Relaxed structures: TaMoC2

One point defect at a time was put into TaMoC2: Mo vacancy; Ta vacancy. The perfect cell has 36 atoms. Its lattice was held, and the atoms relaxed.

TaMoC2 (P-3m1), relaxed in r2SCAN:
{"group": "P-3m1", "cell": {"a": 3.016, "c": 5.63}, "sites": [["C", "2d", "1/3", "2/3", 0.7448], ["Mo", "1b", 0, 0, 0.5], ["Ta", "1a", 0, 0, 0]]}

A neutral Mo vacancy in TaMoC2 (P-3m1), 36-atom cell, relaxed in r2SCAN:
{"group": "R-3m", "cell": {"a": 9.048, "c": 16.891}, "sites": [["C", "18h", 0.0917, 0.5459, 0.7497], ["C", "18h", 0.1084, 0.2167, 0.7504], ["C", "18h", 0.111, 0.222, 0.4148], ["Mo", "6c", 0, 0, 0.3305], ["Mo", "18f", 0, 0.3276, 0], ["Ta", "3b", 0, 0, 0.5], ["Ta", "6c", 0, 0, 0.1573], ["Ta", "18g", 0, 0.3317, 0.5]]}

A neutral Mo vacancy in TaMoC2 (P-3m1), 36-atom cell, relaxed in PBEsol:
{"group": "R-3m", "cell": {"a": 8.921, "c": 17.022}, "sites": [["C", "18h", 0.0904, 0.5452, 0.7489], ["C", "18h", 0.1083, 0.2165, 0.7498], ["C", "18h", 0.1106, 0.2212, 0.4144], ["Mo", "6c", 0, 0, 0.331], ["Mo", "18f", 0, 0.3291, 0], ["Ta", "3b", 0, 0, 0.5], ["Ta", "6c", 0, 0, 0.1591], ["Ta", "18g", 0, 0.3327, 0.5]]}

A neutral Ta vacancy in TaMoC2 (P-3m1), 36-atom cell, relaxed in r2SCAN:
{"group": "R-3m", "cell": {"a": 9.048, "c": 16.891}, "sites": [["C", "18h", 0.0945, 0.5473, 0.5793], ["C", "18h", 0.1095, 0.219, 0.5841], ["C", "18h", 0.1104, 0.5552, 0.9134], ["Mo", "3b", 0, 0, 0.5], ["Mo", "6c", 0, 0, 0.1619], ["Mo", "18g", 0, 0.3382, 0.5], ["Ta", "6c", 0, 0, 0.332], ["Ta", "18f", 0, 0.3291, 0]]}

A neutral Ta vacancy in TaMoC2 (P-3m1), 36-atom cell, relaxed in PBEsol:
{"group": "R-3m", "cell": {"a": 8.921, "c": 17.022}, "sites": [["C", "18h", 0.0942, 0.5471, 0.5793], ["C", "18h", 0.1095, 0.2189, 0.5833], ["C", "18h", 0.111, 0.2221, 0.2463], ["Mo", "3b", 0, 0, 0.5], ["Mo", "6c", 0, 0, 0.1619], ["Mo", "18g", 0, 0.3372, 0.5], ["Ta", "6c", 0, 0, 0.3321], ["Ta", "18f", 0, 0.3298, 0]]}
